Cubic CdBeV4O8 from first principles

CdBeV4O8 was built from CdZnV4O8 (F-43m; itself made from ZnCr2O4 by substitution) by replacing Zn by Be.

How was it computed?
We optimised the atoms and lattice with plane-wave LDA in VASP, keeping the symmetry. For comparison we relaxed it with the machine-learned potential SevenNet-l3i5.

Computing times, on virtual CPUs of a shared server
Method | k-points | One run
LDA (VASP) | 7×7×7 | 5 min on 2 CPUs
SevenNet-l3i5 | n/a | 1.3 s on 1 CPU
One run is the wall time to compute the 14-atom cell from scratch, at fixed geometry with those k-points, plus any analysis of its bands, orbitals and charges, which differs between methods.

The density of states is a broadened average over interpolated bands, and can be 20% or more from the value at the Fermi level itself. LDA often misses the gap of magnetic compounds like this one. Bulk CdBeV4O8 was computed with parallel spins. At its relaxed geometry under LDA, one antiparallel start ends about 20 meV per magnetic atom higher, and no other order was tried.

What does the calculation predict?
Property | LDA | SevenNet-l3i5
Formation energy (eV/atom) | −2.506 | n/a
Spin moment per atom (μB) | 0.14 | n/a
Volume per atom (Å³) | 9.40 | 11.24
Density of states within 0.4 eV of E_F (states/eV per atom) | 0.53 | n/a

It has no band gap in LDA, and the states at the Fermi level are mainly V d.

What is known of its stability?
At 0 K, SevenNet-l3i5 finds it unstable, with imaginary vibration at the zone centre (down to 391i cm⁻¹).

Where are the atoms?
The crystal is cubic (F-43m). Its primitive cell in extended XYZ format, in Å:
14
Lattice="0 4.0378 4.0378 4.0378 0 4.0378 4.0378 4.0378 0" pbc="T T T"
O 3.077 4.999 3.077
O 3.193 3.193 0.845
O 0.845 0.845 0.845
O 0.845 3.193 3.193
O 4.999 4.999 4.999
O 4.999 3.077 3.077
O 3.193 0.845 3.193
O 3.077 3.077 4.999
V 6.977 6.977 6.977
V 6.977 5.136 5.136
V 5.136 5.136 6.977
V 5.136 6.977 5.136
Be 4.038 4.038 4.038
Cd 2.019 2.019 2.019